Relaxed structures: SnSiO4

Films of SnSiO4 with (100) faces were cut to different thicknesses. Each has the bulk's composition, and bare surfaces. Indices refer to the conventional cell of the ordered crystal (P-421m). The in-plane lattice was held at the bulk's, and all atoms relaxed.

The (100) surface of SnSiO4 (P-421m), 4.5 Å film, relaxed in r2SCAN (VASP):
12
Lattice="4.4655 0 0 0 5.9239 0 0 0 17.0953" pbc="T T F"
O 3.641 0.129 6.547
O 3.644 2.83 6.544
Si 4.082 1.48 7.326
O 1.226 1.477 7.59
Sn 3.894 4.441 7.592
O 1.375 4.438 8.166
O 3.608 1.486 8.93
Sn 1.661 1.483 9.503
O 3.459 4.447 9.506
Si 1.849 4.444 9.769
O 1.408 5.795 10.548
O 1.411 3.094 10.551

The (100) surface of SnSiO4 (P-421m), 6.8 Å film, relaxed in r2SCAN (VASP):
18
Lattice="4.4655 0 0 0 5.9239 0 0 0 19.358" pbc="T T F"
O 4.088 5.549 6.449
O 3.577 2.228 6.554
Si 4.174 0.933 7.425
Sn 0.015 3.823 7.401
O 0.929 1.965 8.073
O 1.206 5.12 8.346
O 3.25 0.545 8.789
O 3.176 3.699 8.927
Sn 2.233 2.047 9.679
Si 2.233 4.985 9.679
O 1.289 3.699 10.431
O 1.215 0.545 10.569
O 3.26 5.12 11.012
O 3.537 1.965 11.285
Si 0.291 0.933 11.933
Sn 4.451 3.823 11.957
O 0.888 2.228 12.804
O 0.378 5.549 12.909

The (100) surface of SnSiO4 (P-421m), 9.1 Å film, relaxed in r2SCAN (VASP):
24
Lattice="4.4655 0 0 0 5.9239 0 0 0 21.6207" pbc="T T F"
O 4.039 5.745 6.459
O 3.443 2.442 6.591
Si 4.051 1.133 7.418
Sn 4.376 4.019 7.439
O 0.831 2.117 8.066
O 1.206 5.172 8.356
O 3.166 0.699 8.778
O 3.188 3.88 9.051
Sn 2.099 2.192 9.673
Si 2.198 5.182 9.732
O 1.266 0.55 10.552
O 1.395 3.854 10.583
O 3.628 2.069 11.038
O 3.499 5.374 11.069
Si 4.43 0.742 11.889
Sn 4.332 3.732 11.947
O 0.956 2.044 12.569
O 0.933 5.225 12.842
O 3.439 0.752 13.265
O 3.064 3.807 13.554
Sn 2.144 1.905 14.182
Si 1.818 4.791 14.203
O 1.21 3.482 15.029
O 1.806 0.179 15.161
